Ti3NbAl2C2 (P-6m2)

This crystal was modelled from Ti3NbAl2C2 (P3m1; itself made from Ti2AlC by substitution) by rearranging the Ti and Nb atoms into a pattern of space group P-6m2.

How was it computed?
The geometry is from LDA (GPAW, 550 eV cutoff) under symmetry constraints. Values from the machine-learned potential SevenNet-l3i5 follow a separate relaxation.

Computing times, on virtual CPUs of a shared server
Method | k-points | One run
LDA (GPAW) | 13×13×1 | 2 min on 8 CPUs
r2SCAN (Quantum ESPRESSO) | 13×13×1 | not given
SevenNet-l3i5 | n/a | 1.4 s on 1 CPU
One run is the wall time to compute the 16-atom cell from scratch, at fixed geometry with those k-points, plus any analysis of its bands, orbitals and charges, which differs between methods.

The density of states is a broadened average over interpolated bands, and can be 20% or more from the value at the Fermi level itself. The formation energy's elemental references include diamond-cubic C. The k-mesh alone can make changes of about 3% in the density of states, so its trend here is hardly resolved.

Where are the atoms?
Hexagonal, P-6m2 (No. 187), with a = 3.022 Å, c = 27.218 Å
C 2g (0, 0, 0.1241), 2g (0, 0, 0.3767)
Al 1c (1/3, 2/3, 0), 1d (1/3, 2/3, 1/2), 2i (2/3, 1/3, 0.2476)
Ti 2i (2/3, 1/3, 0.0827), 2i (2/3, 1/3, 0.4180), 2h (1/3, 2/3, 0.1658)
Nb 2h (1/3, 2/3, 0.3304)

What does the calculation predict?
Property | LDA | SevenNet-l3i5
Formation energy (eV/atom) | −0.736 | −0.728
Volume per atom (Å³) | 13.45 | 14.19
Bulk modulus (GPa) | n/a | 144
Density of states within 0.4 eV of E_F (states/eV per atom) | 0.37 | n/a

It has no band gap in LDA, and the states at the Fermi level are mainly Ti d and Nb d.

What is known of its stability?
At 0 K, SevenNet-l3i5 finds no imaginary vibration in a supercell of 64 atoms.